Crystal record: Al4P3Bi (R3m)

Al4P3Bi was derived from Al4P3Sb (R3m; itself made from AlP by substitution) by replacing Sb by Bi.

The geometry is from r2SCAN (our DFT code, 500 eV cutoff) under symmetry constraints. Values from PBEsol (our DFT code) follow a separate relaxation.

Computing times, on virtual CPUs of a shared AMD EPYC server
Method | k-points | One run
r2SCAN (our DFT code) | 10×10×10 | 1.7 min on 1 CPU
r2SCAN (VASP) | 10×10×10 | not given
PBEsol (our DFT code) | 10×10×10 | 48 s on 1 CPU
r2SCAN+SOC (our DFT code) | 10×10×10 | 2 min on 2 CPUs
r2SCAN-L (VASP) | 10×10×10 | not given
HSE12s+SOC (our DFT code) | 6×6×6 | 2.2 min on 12 CPUs
HSE06 (our DFT code) | 10×10×10 | 58 s on 16 CPUs
One run is the wall time to compute the 8-atom cell from scratch, at fixed geometry with those k-points, plus any analysis of its bands, orbitals and charges, which differs between methods.

The formation energy's elemental references include orthorhombic P. For the thermal conductivity, force constants were fitted to randomly displaced supercells, with k-meshes of their own, for the phonons' Boltzmann equation with three-phonon, four-phonon and isotope scattering. The crystal is perfect, ordered and at its 0 K volume, and conduction and scattering by electrons are left out. With r2SCAN or PBEsol, half of about 90 measured crystals came within a fifth and nine in ten within a factor of 2, not counting the softest and most anharmonic, for which no value is given. Where a gap was too narrow for Born charges, long-range dipole forces are left out, which in tests changed a value by up to about 10%. A random alloy can conduct several times less than an ordered one, and tens of times less if its masses differ widely.

The crystal is trigonal (R3m). Its primitive cell in POSCAR format:
Al4P3Bi
1.0
-4.008 0 0
2.004 -3.4711 0
2.004 1.157 13.222
Al P Bi
4 3 1
Direct
0.0164 0.0082 0.0246
0.4848 0.2424 0.7272
0.9953 0.4976 0.4929
0.5055 0.7527 0.2582
0.1154 0.5577 0.673
0.6253 0.8126 0.4379
0.1355 0.0678 0.2033
0.6219 0.3109 0.9328

Formation energy (eV/atom): r2SCAN gives −0.462, PBEsol gives −0.321
Volume per atom (Å³): r2SCAN gives 22.99, PBEsol gives 22.76
Mean lattice thermal conductivity at 300 K (W/(m K)): r2SCAN gives 21.7
Bulk modulus (GPa): PBEsol gives 70

It has no band gap in r2SCAN, and the states at the Fermi level are mainly Al p and Bi p. It has none in HSE06 either. The tight-binding model GFN1-xTB disagrees on the volume per atom, giving 24.75 Å³.

At 0 K, r2SCAN finds no imaginary vibration at the zone centre.